Relaxed structures: CuAl4

One point defect at a time was put into CuAl4: Al vacancy (next to 8 Al and 4 Cu); Al vacancy (next to 11 Al and 1 Cu); Cu vacancy. The perfect cell has 35 atoms. Its lattice was held, and the atoms relaxed.

A neutral Al vacancy (next to 8 Al and 4 Cu) in CuAl4 (Immm), 35-atom cell, relaxed in PBEsol (VASP):
34
Lattice="2.7672 -7.7478 0 4.1508 1.9369 -7.0208 4.1508 1.9369 7.0208" pbc="T T T"
Al 6.875 -5.827 -5.714
Al 5.534 -3.874 -4.278
Al 5.537 -0.006 -4.256
Al 6.897 -5.742 -2.756
Al 4.172 -2.005 -2.756
Al 6.916 1.929 -2.821
Al 4.178 -5.753 -2.736
Al 6.89 -1.995 -2.736
Al 8.304 0.008 -1.357
Al 2.777 -3.876 -1.328
Al 8.292 -3.872 -1.328
Al 2.766 -0.004 -1.349
Al 5.535 0.004 -1.349
Al 5.534 -3.874 -0.707
Cu 4.096 -5.895 0.007
Cu 1.359 -1.943 -0.036
Cu 4.081 -1.877 -0.004
Cu 6.973 -1.853 0.007
Cu 9.685 -1.937 -0.024
Cu 4.22 1.877 -0.004
Cu 6.942 1.943 -0.036
Al 2.871 -3.871 1.29
Al 8.197 -3.877 1.29
Al 2.756 -0.002 1.307
Al 5.546 0.002 1.307
Al 8.344 0.017 1.307
Al 4.172 -5.772 2.717
Al 6.894 -5.757 2.727
Al 4.174 -1.991 2.727
Al 6.897 -1.976 2.717
Al 6.915 1.943 2.764
Al 5.534 -3.874 4.22
Al 5.537 0.008 4.2
Al 4.149 1.929 5.663

A neutral Al vacancy (next to 11 Al and 1 Cu) in CuAl4 (Immm), 35-atom cell, relaxed in PBEsol (VASP):
34
Lattice="2.7672 -7.7478 0 4.1508 1.9369 -7.0208 4.1508 1.9369 7.0208" pbc="T T T"
Al 4.151 1.937 -5.731
Al 5.537 -3.892 -4.261
Al 5.532 0.018 -4.261
Al 4.126 -5.854 -2.806
Al 4.153 -1.939 -2.769
Al 6.915 -1.935 -2.769
Al 4.151 1.937 -2.759
Al 6.943 1.98 -2.806
Al 2.748 -3.87 -1.351
Al 8.321 -0.004 -1.351
Al 5.512 -3.892 -1.314
Al 8.292 -3.857 -1.294
Al 2.776 -0.017 -1.294
Al 5.557 0.018 -1.314
Cu 4.142 -5.825 0.001
Cu 4.182 -1.986 0.031
Cu 9.636 -1.959 0.025
Cu 1.433 -1.914 0.025
Cu 6.887 -1.888 0.031
Cu 4.151 1.937 -0.049
Cu 6.927 1.951 0.001
Al 2.771 -3.886 1.308
Al 8.298 0.013 1.308
Al 5.566 -3.983 1.357
Al 8.268 -3.977 1.378
Al 2.801 0.103 1.378
Al 5.503 0.109 1.357
Al 4.161 -1.929 2.74
Al 6.907 -1.945 2.74
Al 4.159 -5.811 2.802
Al 6.91 1.937 2.802
Al 5.552 -3.92 4.209
Al 5.517 0.046 4.209
Al 4.151 1.937 5.65

A neutral Cu vacancy in CuAl4 (Immm), 35-atom cell, relaxed in PBEsol (VASP):
{"group": "C2/m", "cell": {"a": 9.161, "b": 14.042, "c": 8.227, "beta": 95.36}, "sites": [["Al", "4h", 0, 0.0946, 0.5], ["Al", "4h", 0, 0.3014, 0.5], ["Al", "8j", 0.0721, 0.4062, 0.7843], ["Al", "8j", 0.0721, 0.1963, 0.7856], ["Al", "8j", 0.1425, 0.3028, 0.0699], ["Al", "8j", 0.1433, 0.0939, 0.0691], ["Al", "8j", 0.2131, 0.406, 0.3599], ["Al", "8j", 0.2151, 0.1964, 0.3564], ["Cu", "4i", 0.0675, 0, 0.7837], ["Cu", "4i", 0.142, 0.5, 0.0798], ["Cu", "4i", 0.2139, 0, 0.3553]]}
